Relaxed structures: Ta2CoNiSi2

In Ta2CoNiSi2, every Ta atom was replaced by Zr, Nb or W. Each began in the structure of Ta2CoNiSi2, and the atoms and the lattice relaxed within its symmetry.

Ta2CoNiSi2 (R-3m), unstable to distortion according to a learned potential, relaxed in PBEsol:
{"group": "R-3m", "cell": {"a": 3.825, "c": 21.384}, "sites": [["Co", "3a", 0, 0, 0], ["Ni", "3b", 0, 0, 0.5], ["Si", "6c", 0, 0, 0.3714], ["Ta", "6c", 0, 0, 0.117]]}

Ta2CoNiSi2 (R-3m), unstable to distortion according to a learned potential, relaxed in r2SCAN+rVV10:
{"group": "R-3m", "cell": {"a": 3.826, "c": 21.467}, "sites": [["Co", "3a", 0, 0, 0], ["Ni", "3b", 0, 0, 0.5], ["Si", "6c", 0, 0, 0.3706], ["Ta", "6c", 0, 0, 0.1171]]}

Ta2CoNiSi2 (R-3m), unstable to distortion according to a learned potential, relaxed in HSE06:
{"group": "R-3m", "cell": {"a": 3.814, "c": 21.643}, "sites": [["Co", "3a", 0, 0, 0], ["Ni", "3b", 0, 0, 0.5], ["Si", "6c", 0, 0, 0.3705], ["Ta", "6c", 0, 0, 0.1169]]}

Zr2CoNiSi2 (R-3m), unstable to distortion according to a learned potential, relaxed in PBEsol:
{"group": "R-3m", "cell": {"a": 3.835, "c": 23.146}, "sites": [["Co", "3a", 0, 0, 0], ["Ni", "3b", 0, 0, 0.5], ["Si", "6c", 0, 0, 0.3642], ["Zr", "6c", 0, 0, 0.111]]}

Zr2CoNiSi2 (R-3m), unstable to distortion according to a learned potential, relaxed in r2SCAN+rVV10:
{"group": "R-3m", "cell": {"a": 3.838, "c": 23.359}, "sites": [["Co", "3a", 0, 0, 0], ["Ni", "3b", 0, 0, 0.5], ["Si", "6c", 0, 0, 0.3631], ["Zr", "6c", 0, 0, 0.1108]]}

Zr2CoNiSi2 (R-3m), unstable to distortion according to a learned potential, relaxed in HSE06:
{"group": "R-3m", "cell": {"a": 3.823, "c": 23.494}, "sites": [["Co", "3a", 0, 0, 0], ["Ni", "3b", 0, 0, 0.5], ["Si", "6c", 0, 0, 0.3635], ["Zr", "6c", 0, 0, 0.11]]}

Nb2CoNiSi2 (R-3m), unstable to distortion according to a learned potential, relaxed in r2SCAN:
{"group": "R-3m", "cell": {"a": 3.808, "c": 21.918}, "sites": [["Co", "3a", 0, 0, 0], ["Nb", "6c", 0, 0, 0.116], ["Ni", "3b", 0, 0, 0.5], ["Si", "6c", 0, 0, 0.3693]]}

Nb2CoNiSi2 (R-3m), unstable to distortion according to a learned potential, relaxed in PBEsol:
{"group": "R-3m", "cell": {"a": 3.798, "c": 21.701}, "sites": [["Co", "3a", 0, 0, 0], ["Nb", "6c", 0, 0, 0.116], ["Ni", "3b", 0, 0, 0.5], ["Si", "6c", 0, 0, 0.3707]]}

Nb2CoNiSi2 (R-3m), unstable to distortion according to a learned potential, relaxed in r2SCAN+rVV10:
{"group": "R-3m", "cell": {"a": 3.802, "c": 21.847}, "sites": [["Co", "3a", 0, 0, 0], ["Nb", "6c", 0, 0, 0.116], ["Ni", "3b", 0, 0, 0.5], ["Si", "6c", 0, 0, 0.3694]]}

Nb2CoNiSi2 (R-3m), unstable to distortion according to a learned potential, relaxed in HSE06:
{"group": "R-3m", "cell": {"a": 3.788, "c": 21.903}, "sites": [["Co", "3a", 0, 0, 0], ["Nb", "6c", 0, 0, 0.1161], ["Ni", "3b", 0, 0, 0.5], ["Si", "6c", 0, 0, 0.3699]]}

W2CoNiSi2 (R-3m), unstable to distortion according to a learned potential, relaxed in r2SCAN:
{"group": "R-3m", "cell": {"a": 3.982, "c": 19.059}, "sites": [["Co", "3a", 0, 0, 0], ["Ni", "3b", 0, 0, 0.5], ["Si", "6c", 0, 0, 0.3739], ["W", "6c", 0, 0, 0.1269]]}

W2CoNiSi2 (R-3m), unstable to distortion according to a learned potential, relaxed in PBEsol:
{"group": "R-3m", "cell": {"a": 3.971, "c": 18.985}, "sites": [["Co", "3a", 0, 0, 0], ["Ni", "3b", 0, 0, 0.5], ["Si", "6c", 0, 0, 0.3741], ["W", "6c", 0, 0, 0.1269]]}

W2CoNiSi2 (R-3m), unstable to distortion according to a learned potential, relaxed in r2SCAN+rVV10:
{"group": "R-3m", "cell": {"a": 3.972, "c": 19.023}, "sites": [["Co", "3a", 0, 0, 0], ["Ni", "3b", 0, 0, 0.5], ["Si", "6c", 0, 0, 0.3739], ["W", "6c", 0, 0, 0.1268]]}

W2CoNiSi2 (R-3m), unstable to distortion according to a learned potential, relaxed in HSE06:
{"group": "R-3m", "cell": {"a": 3.966, "c": 19.053}, "sites": [["Co", "3a", 0, 0, 0], ["Ni", "3b", 0, 0, 0.5], ["Si", "6c", 0, 0, 0.375], ["W", "6c", 0, 0, 0.1268]]}

W2CoNiSi2 (R-3m), held on the lattice of Ta2CoNiSi2, relaxed in r2SCAN:
{"group": "R-3m", "cell": {"a": 3.833, "c": 21.537}, "sites": [["Co", "3a", 0, 0, 0], ["Ni", "3b", 0, 0, 0.5], ["Si", "6c", 0, 0, 0.3789], ["W", "6c", 0, 0, 0.1197]]}

W2CoNiSi2 (R-3m), held on the lattice of Ta2CoNiSi2, relaxed in PBEsol:
{"group": "R-3m", "cell": {"a": 3.825, "c": 21.384}, "sites": [["Co", "3a", 0, 0, 0], ["Ni", "3b", 0, 0, 0.5], ["Si", "6c", 0, 0, 0.3783], ["W", "6c", 0, 0, 0.1197]]}

W2CoNiSi2 (R-3m), held on the lattice of Ta2CoNiSi2, relaxed in r2SCAN+rVV10:
{"group": "R-3m", "cell": {"a": 3.826, "c": 21.465}, "sites": [["Co", "3a", 0, 0, 0], ["Ni", "3b", 0, 0, 0.5], ["Si", "6c", 0, 0, 0.3787], ["W", "6c", 0, 0, 0.1198]]}

W2CoNiSi2 (R-3m), held on the lattice of Ta2CoNiSi2, relaxed in HSE06:
{"group": "R-3m", "cell": {"a": 3.814, "c": 21.645}, "sites": [["Co", "3a", 0, 0, 0], ["Ni", "3b", 0, 0, 0.5], ["Si", "6c", 0, 0, 0.3807], ["W", "6c", 0, 0, 0.1198]]}
